Computed properties of In2Ga3AlSb6 (Pm)

In2Ga3AlSb6 was built from In5AlSb6 (Pm; itself made from InSb by substitution) by replacing 60% of the In by Ga in an ordered pattern.

LDA: plane-wave DFT (VASP), gave the structure
SevenNet-0: machine-learned potential, relaxed for itself
MS2: meta-GGA DFT (VASP), at the LDA geometry

Computing times, on virtual CPUs of a shared server
Method | k-points | One run
LDA (VASP) | 3×5×2 | 3.4 min on 1 CPU
MS2 (VASP) | 3×5×2 | 4.4 min on 2 CPUs
PBE0 (VASP) | 2×3×1 | 4.7 min on 2 CPUs
SevenNet-0 | n/a | under 1 s on 1 CPU
One run is the wall time to compute the 12-atom cell from scratch, at fixed geometry with those k-points, plus any analysis of its bands, orbitals and charges, which differs between methods.

The crystal is monoclinic (Pm). Its primitive cell in extended XYZ format, in Å:
12
Lattice="-7.604 0 -0.0046 0 4.3945 0 -0.0065 0 -10.7416" pbc="T T T"
Al -6.343 2.197 -7.156
Ga -7.584 0 -10.692
Ga -5.094 0 -3.641
Ga -2.542 0 -7.16
In -3.817 2.197 -0.017
In -1.258 2.197 -3.577
Sb -3.906 2.197 -2.787
Sb -7.505 0 -2.586
Sb -1.281 2.197 -6.353
Sb -2.45 0 -9.795
Sb -5.072 0 -6.291
Sb -6.418 2.197 -9.797

Al has 4 Sb at 2.64 to 2.68 Å; In has 4 Sb at 2.76 to 2.78 Å; Ga has 4 Sb at 2.63 to 2.67 Å.

At 0 K, SevenNet-0 finds no imaginary vibration in a supercell of 24 atoms. Its LDA energy of mixing from In5AlSb6 and Ga5AlSb6 in the Pm structure is +12 meV/atom.

Property | LDA | SevenNet-0 | MS2
Band gap (eV) | 0.00 | n/a | 0.34
Formation energy (eV/atom) | −0.091 | −0.135 | n/a
Volume per atom (Å³) | 29.91 | 32.22 | n/a
Bulk modulus (GPa) | n/a | 39 | n/a

It has no band gap in LDA.